Relaxed structures: NaAgF2

A uniaxial stress strained NaAgF2 along [100]. Positive strain is tensile. Indices refer to the conventional cell of the ordered crystal (P21/m). The atoms and the rest of the lattice relaxed, so that the only stress is the imposed one.

NaAgF2 (P21/m), relaxed in r2SCAN (our DFT code):
{"group": "P2_1/m", "cell": {"a": 4.68, "b": 3.26, "c": 7.01, "beta": 95.01}, "sites": [["Ag", "2e", 0.2978, 0.75, 0.8852], ["F", "2e", 0.204, 0.25, 0.1605], ["F", "2e", 0.2646, 0.25, 0.6136], ["Na", "2e", 0.2354, 0.75, 0.3865]]}

NaAgF2 (P21/m), relaxed in r2SCAN+D3(BJ) (our DFT code):
{"group": "P2_1/m", "cell": {"a": 4.655, "b": 3.228, "c": 6.987, "beta": 95.06}, "sites": [["Ag", "2e", 0.2986, 0.75, 0.8851], ["F", "2e", 0.2028, 0.25, 0.1612], ["F", "2e", 0.2649, 0.25, 0.613], ["Na", "2e", 0.2351, 0.75, 0.3867]]}

NaAgF2 (P21/m), relaxed in LDA (SIESTA):
{"group": "P2_1/m", "cell": {"a": 4.61, "b": 3.173, "c": 6.827, "beta": 95.24}, "sites": [["Ag", "2e", 0.3003, 0.75, 0.8864], ["F", "2e", 0.1983, 0.25, 0.1577], ["F", "2e", 0.2654, 0.25, 0.6142], ["Na", "2e", 0.2348, 0.75, 0.3841]]}

NaAgF2 (P21/m), -1% uniaxial strain along [100], relaxed in r2SCAN (our DFT code):
{"group": "P2_1/m", "cell": {"a": 4.634, "b": 3.266, "c": 7.048, "beta": 95.07}, "sites": [["Ag", "2e", 0.3003, 0.75, 0.8838], ["F", "2e", 0.2023, 0.25, 0.1614], ["F", "2e", 0.265, 0.25, 0.6127], ["Na", "2e", 0.2349, 0.75, 0.3867]]}

NaAgF2 (P21/m), -1% uniaxial strain along [100], relaxed in PBEsol (our DFT code):
{"group": "P2_1/m", "cell": {"a": 4.585, "b": 3.276, "c": 7.104, "beta": 96.0}, "sites": [["Ag", "2e", 0.3139, 0.75, 0.8822], ["F", "2e", 0.1889, 0.25, 0.1599], ["F", "2e", 0.2683, 0.25, 0.6135], ["Na", "2e", 0.2312, 0.75, 0.3847]]}

NaAgF2 (P21/m), -1% uniaxial strain along [100], relaxed in r2SCAN+D3(BJ) (our DFT code):
{"group": "P2_1/m", "cell": {"a": 4.608, "b": 3.234, "c": 7.027, "beta": 95.12}, "sites": [["Ag", "2e", 0.301, 0.75, 0.8837], ["F", "2e", 0.2011, 0.25, 0.1621], ["F", "2e", 0.2652, 0.25, 0.6121], ["Na", "2e", 0.2346, 0.75, 0.3869]]}

NaAgF2 (P21/m), -1% uniaxial strain along [100], relaxed in LDA (SIESTA):
{"group": "P2_1/m", "cell": {"a": 4.564, "b": 3.179, "c": 6.86, "beta": 95.22}, "sites": [["Ag", "2e", 0.3018, 0.75, 0.8854], ["F", "2e", 0.1978, 0.25, 0.1587], ["F", "2e", 0.2653, 0.25, 0.6137], ["Na", "2e", 0.2345, 0.75, 0.3844]]}

NaAgF2 (P21/m), +1% uniaxial strain along [100], relaxed in r2SCAN (our DFT code):
{"group": "P2_1/m", "cell": {"a": 4.728, "b": 3.254, "c": 6.974, "beta": 94.97}, "sites": [["Ag", "2e", 0.2956, 0.75, 0.8865], ["F", "2e", 0.2055, 0.25, 0.1597], ["F", "2e", 0.2644, 0.25, 0.6144], ["Na", "2e", 0.2359, 0.75, 0.3863]]}

NaAgF2 (P21/m), +1% uniaxial strain along [100], relaxed in PBEsol (our DFT code):
{"group": "P2_1/m", "cell": {"a": 4.677, "b": 3.262, "c": 7.013, "beta": 95.81}, "sites": [["Ag", "2e", 0.3082, 0.75, 0.8856], ["F", "2e", 0.1928, 0.25, 0.1575], ["F", "2e", 0.2674, 0.25, 0.6153], ["Na", "2e", 0.2325, 0.75, 0.384]]}

NaAgF2 (P21/m), +1% uniaxial strain along [100], relaxed in r2SCAN+D3(BJ) (our DFT code):
{"group": "P2_1/m", "cell": {"a": 4.701, "b": 3.223, "c": 6.952, "beta": 95.05}, "sites": [["Ag", "2e", 0.2965, 0.75, 0.8863], ["F", "2e", 0.2041, 0.25, 0.1605], ["F", "2e", 0.2647, 0.25, 0.6138], ["Na", "2e", 0.2355, 0.75, 0.3865]]}

NaAgF2 (P21/m), +1% uniaxial strain along [100], relaxed in LDA (SIESTA):
{"group": "P2_1/m", "cell": {"a": 4.656, "b": 3.166, "c": 6.8, "beta": 95.29}, "sites": [["Ag", "2e", 0.2987, 0.75, 0.8876], ["F", "2e", 0.1992, 0.25, 0.157], ["F", "2e", 0.2653, 0.25, 0.615], ["Na", "2e", 0.235, 0.75, 0.3839]]}

NaAgF2 (P21/m), +2% uniaxial strain along [100], relaxed in r2SCAN (our DFT code):
{"group": "P2_1/m", "cell": {"a": 4.775, "b": 3.248, "c": 6.941, "beta": 95.07}, "sites": [["Ag", "2e", 0.2942, 0.75, 0.888], ["F", "2e", 0.2062, 0.25, 0.1594], ["F", "2e", 0.2645, 0.25, 0.6154], ["Na", "2e", 0.2361, 0.75, 0.3863]]}

NaAgF2 (P21/m), +2% uniaxial strain along [100], relaxed in PBEsol (our DFT code):
{"group": "P2_1/m", "cell": {"a": 4.723, "b": 3.254, "c": 6.974, "beta": 95.77}, "sites": [["Ag", "2e", 0.3058, 0.75, 0.8873], ["F", "2e", 0.1944, 0.25, 0.1567], ["F", "2e", 0.2672, 0.25, 0.6162], ["Na", "2e", 0.233, 0.75, 0.3839]]}

NaAgF2 (P21/m), +2% uniaxial strain along [100], relaxed in r2SCAN+D3(BJ) (our DFT code):
{"group": "P2_1/m", "cell": {"a": 4.747, "b": 3.218, "c": 6.92, "beta": 95.07}, "sites": [["Ag", "2e", 0.2948, 0.75, 0.8876], ["F", "2e", 0.2051, 0.25, 0.1598], ["F", "2e", 0.2646, 0.25, 0.6146], ["Na", "2e", 0.2359, 0.75, 0.3863]]}

NaAgF2 (P21/m), +2% uniaxial strain along [100], relaxed in LDA (SIESTA):
{"group": "P2_1/m", "cell": {"a": 4.702, "b": 3.158, "c": 6.775, "beta": 95.37}, "sites": [["Ag", "2e", 0.2972, 0.75, 0.8887], ["F", "2e", 0.1996, 0.25, 0.1563], ["F", "2e", 0.2654, 0.25, 0.6157], ["Na", "2e", 0.2355, 0.75, 0.3837]]}

NaAgF2 (P21/m), +2% uniaxial strain along [100], other dimensions held, relaxed in r2SCAN (our DFT code):
{"group": "P2_1/m", "cell": {"a": 4.775, "b": 3.26, "c": 7.011, "beta": 95.12}, "sites": [["Ag", "2e", 0.2936, 0.75, 0.8868], ["F", "2e", 0.2076, 0.25, 0.1586], ["F", "2e", 0.2641, 0.25, 0.6149], ["Na", "2e", 0.2362, 0.75, 0.3858]]}

NaAgF2 (P21/m), +2% uniaxial strain along [100], other dimensions held, relaxed in PBEsol (our DFT code):
{"group": "P2_1/m", "cell": {"a": 4.723, "b": 3.269, "c": 7.058, "beta": 96.01}, "sites": [["Ag", "2e", 0.3063, 0.75, 0.8864], ["F", "2e", 0.1949, 0.25, 0.1564], ["F", "2e", 0.2672, 0.25, 0.6162], ["Na", "2e", 0.2328, 0.75, 0.3836]]}

NaAgF2 (P21/m), +2% uniaxial strain along [100], other dimensions held, relaxed in r2SCAN+D3(BJ) (our DFT code):
{"group": "P2_1/m", "cell": {"a": 4.747, "b": 3.228, "c": 6.989, "beta": 95.18}, "sites": [["Ag", "2e", 0.2947, 0.75, 0.8867], ["F", "2e", 0.206, 0.25, 0.1594], ["F", "2e", 0.2644, 0.25, 0.6144], ["Na", "2e", 0.2359, 0.75, 0.3861]]}

NaAgF2 (P21/m), +2% uniaxial strain along [100], other dimensions held, relaxed in LDA (SIESTA):
{"group": "P2_1/m", "cell": {"a": 4.702, "b": 3.173, "c": 6.829, "beta": 95.36}, "sites": [["Ag", "2e", 0.2976, 0.75, 0.8885], ["F", "2e", 0.2, 0.25, 0.1561], ["F", "2e", 0.2655, 0.25, 0.6159], ["Na", "2e", 0.2353, 0.75, 0.3836]]}
